Hf4VTa5Si6 (P3)

Hf4VTa5Si6 was derived from Hf4ZrTa5Si6 (P3; itself made from Ta5Si3 by substitution) by replacing Zr by V.

PBEsol: plane-wave DFT (GPAW), gave the structure
PET-OMAD-S: machine-learned potential, relaxed for itself

Computing times, on virtual CPUs of a shared server
Method | k-points | One run
PBEsol (GPAW) | 5×5×6 | 2.9 min on 6 CPUs
PET-OMAD-S | n/a | under 1 s on 1 CPU
One run is the wall time to compute the 16-atom cell from scratch, at fixed geometry with those k-points, plus any analysis of its bands, orbitals and charges, which differs between methods.

The density of states is a broadened average over interpolated bands, and can be 20% or more from the value at the Fermi level itself. The k-mesh alone can make changes of about 3% in the density of states, so its trend here is hardly resolved.

The crystal is trigonal (P3). Its primitive cell in POSCAR format:
Hf4VTa5Si6
1.0
-3.8032 6.5873 0
-3.8032 -6.5873 0
0 0 5.216
Si V Hf Ta
6 1 4 5
Direct
0.3261 0.2713 0.2453
0.7363 0.674 0.755
0.9377 0.2637 0.755
0.7287 0.0548 0.2453
0.9452 0.6739 0.2453
0.326 0.0623 0.755
0 0 0.9968
0.5744 0.9096 0.7464
0.0904 0.6648 0.7464
0.3352 0.4256 0.7464
0.6667 0.3333 0.0008
0.0734 0.408 0.2547
0.3347 0.9266 0.2547
0.592 0.6653 0.2547
0.6667 0.3333 0.4996
0 0 0.4985

At 0 K, PET-OMAD-S finds no imaginary vibration in a supercell of 32 atoms.

Property | Method and value
Formation energy (eV/atom) | PBEsol gives −0.655, PET-OMAD-S gives −0.686
Volume per atom (Å³) | PBEsol gives 16.33, PET-OMAD-S gives 16.27
Bulk modulus (GPa) | PET-OMAD-S gives 171
Density of states within 0.4 eV of E_F (states/eV per atom) | PBEsol gives 0.68

It has no band gap in PBEsol, and the states at the Fermi level are mainly Ta d and Hf d.